Computed properties of TiPt2S4Te2 (C2/m)

This crystal was derived from VPt2S4Te2 (C2/m; itself made from PtS2 by substitution) by replacing V by Ti.

r2SCAN+D3(BJ): meta-GGA DFT (VASP), gave the structure
HSE06+D3(BJ): hybrid DFT (VASP), at the r2SCAN+D3(BJ) geometry
rev-vdW-DF2: plane-wave DFT (VASP), relaxed for itself

Computing times, on virtual CPUs of a shared Intel Xeon server
Method | k-points | One run
r2SCAN+D3(BJ) (VASP) | 9×6×9 | not given
r2SCAN+D3(BJ) (GPAW) | 9×6×9 | 25 min on 8 CPUs
rev-vdW-DF2 (VASP) | 9×6×9 | not given
MVS (VASP) | 9×6×9 | not given
HSE06+D3(BJ) (VASP) | 8×6×8 | not given
One run is the wall time to compute the 9-atom cell from scratch, at fixed geometry with those k-points, plus any analysis of its bands, orbitals and charges, which differs between methods. HSE06+D3(BJ) (VASP) takes its exact exchange from every second k-point along each axis.

A machine-learned potential finds that this structure, once disturbed, distorts and gains at least 12 meV per atom. Spin-orbit coupling is left out of the properties listed below, though the crystal holds Pt and Te. The formation energy's elemental references include the S8 molecule.

The crystal is monoclinic (C2/m). Its primitive cell in extended XYZ format, in Å:
9
Lattice="0 3.5602 0 -0.2699 0 6.141 9.1836 -1.7801 -0.5011" pbc="T T T"
S 7.103 0 0.756
S 1.81 1.78 4.884
S 4.671 0 4.567
S 4.243 1.78 1.073
Ti 0 1.78 0
Te 7.808 1.78 3.837
Te 1.106 0 1.803
Pt 5.813 1.78 5.669
Pt 3.101 0 -0.029

Ti has 2 S at 2.43 and 4 Te at 2.76 Å.

Property | Method and value
Band gap (eV) | r2SCAN+D3(BJ) gives 0.26, HSE06+D3(BJ) gives 0.83, rev-vdW-DF2 gives 0.18
Formation energy (eV/atom) | r2SCAN+D3(BJ) gives −0.630, rev-vdW-DF2 gives −0.571
Volume per atom (Å³) | r2SCAN+D3(BJ) gives 22.26, rev-vdW-DF2 gives 22.23